ScGa3Al3Sb7 (R3m)

ScGa3Al3Sb7 was modelled from InGa3Al3Sb7 (R3m; itself made from AlSb by substitution) by replacing In by Sc.

How was it computed?
The geometry is from r2SCAN (VASP, 520 eV cutoff) under symmetry constraints. Single-point runs followed with the hybrid HSE06 (VASP). Values from PBEsol (VASP) follow a separate relaxation.

Computing times, on virtual CPUs of a shared Intel Xeon server
Method | k-points | One run
r2SCAN (VASP) | 6×6×6 | 3.8 min on 12 CPUs
PBEsol (VASP) | 6×6×6 | 3 min on 6 CPUs
HSE06 (VASP) | 4×4×4 | 79 min on 16 CPUs
One run is the wall time to compute the 14-atom cell from scratch, at fixed geometry with those k-points, plus any analysis of its bands, orbitals and charges, which differs between methods. Semilocal runs correct the energies, forces and stresses of HSE06 (VASP) for a coarse k-mesh, and a single run's time leaves them out.

Spin-orbit coupling is left out of the properties listed below, though the crystal holds Sb. The HSE06 k-mesh is coarse, which can put its gap about 0.1 eV off.

Where are the atoms?
The crystal is trigonal (R3m). Its primitive cell in fractional coordinates:
a, b, c = 4.377, 4.377, 25.556 Å; α, β, γ = 94.91°, 94.91°, 60°
Al 0.0018 0.0018 0.0054
Al 0.2884 0.2884 0.8653
Al 0.7152 0.7152 0.1456
Ga 0.8541 0.8541 0.5623
Ga 0.1413 0.1413 0.4239
Ga 0.4284 0.4284 0.2852
Sc 0.5717 0.5717 0.715
Sb 0.3236 0.3236 0.9707
Sb 0.6098 0.6098 0.8293
Sb 0.889 0.889 0.6669
Sb 0.1762 0.1762 0.5286
Sb 0.4633 0.4633 0.3898
Sb 0.7503 0.7503 0.251
Sb 0.037 0.037 0.1109

What does the calculation predict?
Property | Method and value
Band gap (eV) | r2SCAN gives 0.71, HSE06 gives 1.03, PBEsol gives 0.43
Formation energy (eV/atom) | r2SCAN gives −0.278, PBEsol gives −0.133
Volume per atom (Å³) | r2SCAN gives 30.13, PBEsol gives 29.76
Harmonic-mean electron mass (m_e) | r2SCAN gives 0.096, PBEsol gives 0.075

In r2SCAN the gap is nearly direct; the valence edge is mainly Sb p; the conduction edge is mainly Ga s and Sb s.

What is known of its stability?
At 0 K, the machine-learned potential PET-OMat-S+D3(BJ) finds no imaginary vibration in a supercell of 56 atoms.